Relaxed structures: InAlSbAs

In InAlSbAs, a fraction x of the Al atoms was replaced by B. Every composition used one cell of 16 atoms with 4 of these sites, and the atoms and the lattice relaxed.

In2AlBSb2As2 (Cmm2), relaxed in PBE (Quantum ESPRESSO):
{"group": "Cmm2", "cell": {"a": 8.284, "b": 8.464, "c": 6.039}, "sites": [["Al", "2a", 0, 0, 0.4846], ["As", "4d", 0.2254, 0.5, 0.2885], ["B", "2b", 0, 0.5, 0.4846], ["In", "4c", 0.25, 0.25, 0.0202], ["Sb", "4e", 0, 0.2726, 0.7067]]}
